BaSnS2 (P21/m)

BaSnS2 was built from SrSnS2 (P21/m) by replacing Sr by Ba.

We optimised the atoms and lattice with plane-wave PBEsol in our DFT code, keeping the symmetry. We then ran the hybrid HSE06 (VASP) on the result. For comparison we relaxed it with the machine-learned potential PET-OMAD-S and r2SCAN (our DFT code).

Computing times, on virtual CPUs of a shared AMD EPYC server
Method | k-points | One run
PBEsol (our DFT code) | 6×6×2 | 32 s on 1 CPU
r2SCAN (our DFT code) | 6×6×2 | 32 s on 1 CPU
TASK (VASP) | 6×6×2 | not given
HSE06 (VASP) | 3×3×1 | not given
PET-OMAD-S | n/a | 1.3 s on 1 CPU
One run is the wall time to compute the 8-atom cell from scratch, at fixed geometry with those k-points, plus any analysis of its bands, orbitals and charges, which differs between methods.

The formation energy's elemental references include the S8 molecule.

The crystal is monoclinic (P21/m). Its primitive cell in extended XYZ format, in Å:
8
Lattice="4.4753 0 0.2974 0 4.2776 0 0.5487 0 11.8419" pbc="T T T"
S 0.606 3.208 1.375
S 4.418 1.069 10.764
S 1.267 3.208 7.491
S 3.757 1.069 4.648
Ba 1.501 3.208 4.356
Ba 3.523 1.069 7.783
Sn 1.536 3.208 10.417
Sn 3.488 1.069 1.722

Ba has 6 S at 3.08 to 3.14 Å; Sn has 4 S at 2.67 to 2.94 Å.

Property | PBEsol | HSE06 | PET-OMAD-S | r2SCAN
Band gap (eV) | 0.77 | 1.23 | n/a | 1.07
Formation energy (eV/atom) | −1.287 | n/a | −1.257 | −1.429
Volume per atom (Å³) | 28.25 | n/a | 28.43 | 29.57
Bulk modulus (GPa) | 35 | n/a | 35 | 35
Harmonic-mean electron mass (m_e) | 0.365 | n/a | n/a | 0.647
Harmonic-mean hole mass (m_e) | 0.36 | n/a | n/a | 0.84
Shear modulus (GPa) | 15 | n/a | 17 | 15

In PBEsol the gap is nearly direct; the valence edge is mainly S p and Sn s; the conduction edge is mainly Sn p.

A sample of this composition has been made, with a cell that fits P21/c (Gunatilleke et al., 2022).

At 0 K, PBEsol finds no imaginary vibration at the zone centre.